Relaxed structures: YRu2Si2

Hydrostatic pressure was applied to YRu2Si2. The atoms and the lattice relaxed at each pressure.

YRu2Si2 (I4/mmm), relaxed in RPBE (GPAW):
{"group": "I4/mmm", "cell": {"a": 4.2, "c": 9.667}, "sites": [["Ru", "4d", 0, 0.5, 0.25], ["Si", "4e", 0, 0, 0.3688], ["Y", "2a", 0, 0, 0]]}

YRu2Si2 (I4/mmm), at 4 GPa, relaxed in PBEsol (our DFT code):
{"group": "I4/mmm", "cell": {"a": 4.108, "c": 9.418}, "sites": [["Ru", "4d", 0, 0.5, 0.25], ["Si", "4e", 0, 0, 0.3697], ["Y", "2a", 0, 0, 0]]}

YRu2Si2 (I4/mmm), at 4 GPa, relaxed in RPBE (GPAW):
{"group": "I4/mmm", "cell": {"a": 4.167, "c": 9.569}, "sites": [["Ru", "4d", 0, 0.5, 0.25], ["Si", "4e", 0, 0, 0.3701], ["Y", "2a", 0, 0, 0]]}

YRu2Si2 (I4/mmm), at 8 GPa, relaxed in PBEsol (our DFT code):
{"group": "I4/mmm", "cell": {"a": 4.081, "c": 9.343}, "sites": [["Ru", "4d", 0, 0.5, 0.25], ["Si", "4e", 0, 0, 0.3707], ["Y", "2a", 0, 0, 0]]}

YRu2Si2 (I4/mmm), at 8 GPa, relaxed in RPBE (GPAW):
{"group": "I4/mmm", "cell": {"a": 4.136, "c": 9.485}, "sites": [["Ru", "4d", 0, 0.5, 0.25], ["Si", "4e", 0, 0, 0.3711], ["Y", "2a", 0, 0, 0]]}

YRu2Si2 (I4/mmm), at 12 GPa, relaxed in PBEsol (our DFT code):
{"group": "I4/mmm", "cell": {"a": 4.057, "c": 9.277}, "sites": [["Ru", "4d", 0, 0.5, 0.25], ["Si", "4e", 0, 0, 0.3715], ["Y", "2a", 0, 0, 0]]}

YRu2Si2 (I4/mmm), at 12 GPa, relaxed in RPBE (GPAW):
{"group": "I4/mmm", "cell": {"a": 4.109, "c": 9.412}, "sites": [["Ru", "4d", 0, 0.5, 0.25], ["Si", "4e", 0, 0, 0.3719], ["Y", "2a", 0, 0, 0]]}

YRu2Si2 (I4/mmm), at 12 GPa, relaxed in r2SCAN (our DFT code):
{"group": "I4/mmm", "cell": {"a": 4.089, "c": 9.28}, "sites": [["Ru", "4d", 0, 0.5, 0.25], ["Si", "4e", 0, 0, 0.3699], ["Y", "2a", 0, 0, 0]]}

YRu2Si2 (I4/mmm), at 12 GPa, relaxed in PBE (CP2K):
{"group": "I4/mmm", "cell": {"a": 4.1, "c": 9.355}, "sites": [["Ru", "4d", 0, 0.5, 0.25], ["Si", "4e", 0, 0, 0.3719], ["Y", "2a", 0, 0, 0]]}
